Monoclinic In5NAs2Sb2 from first principles

This crystal was built from In5NP2Sb2 (R3m; itself made from InP by substitution) by replacing P by As.

How was it computed?
r2SCAN: meta-GGA DFT (VASP), gave the structure
PBEsol: plane-wave DFT (VASP), relaxed for itself
SevenNet-l3i5: machine-learned potential, relaxed for itself

Computing times, on virtual CPUs of a shared Intel Xeon server
Method | k-points | One run
r2SCAN (VASP) | 9×9×2 | 3.6 min on 8 CPUs
PBEsol (VASP) | 9×9×2 | 4.9 min on 2 CPUs
HSE06 (VASP) | 8×8×2 | 46 min on 16 CPUs
SevenNet-l3i5 | n/a | under 1 s on 1 CPU
One run is the wall time to compute the 10-atom cell from scratch, at fixed geometry with those k-points, plus any analysis of its bands, orbitals and charges, which differs between methods. HSE06 (VASP) takes its exact exchange from every second k-point along each axis.

To within 0.02 Å, the relaxed crystal has the higher symmetry R3m. In a test of crystals so near a higher symmetry, about one in twenty had stopped over 1 meV per atom short of its minimum. The density of states is a broadened average over interpolated bands, and can be 20% or more from the value at the Fermi level itself.

Where are the atoms?
The crystal is monoclinic (Cm). Its primitive cell in POSCAR format:
In5NAs2Sb2
1.0
2.1465 -3.7172 0
4.2924 -0.0003 0
-2.1463 1.2392 17.7364
N As In Sb
1 2 5 2
Direct
0.6495 0.6495 0.9488
0.0417 0.0417 0.1253
0.2582 0.2582 0.7744
0.9917 0.9917 0.975
0.3915 0.3915 0.1747
0.8007 0.8007 0.402
0.2092 0.2092 0.6277
0.6092 0.6092 0.8274
0.4451 0.4451 0.3351
0.8532 0.8532 0.5596

What does the calculation predict?
Property | r2SCAN | PBEsol | SevenNet-l3i5
Formation energy (eV/atom) | −0.070 | 0.077 | 0.043
Volume per atom (Å³) | 28.30 | 27.90 | 29.06
Density of states at E_F (states/eV per atom) | 0.10 | 0.11 | n/a

It has no band gap in r2SCAN. It has none in HSE06 either. r2SCAN-L in the program VASP has no result, as it failed a test of convergence.

What is known of its stability?
At 0 K, SevenNet-l3i5 finds it unstable against strain.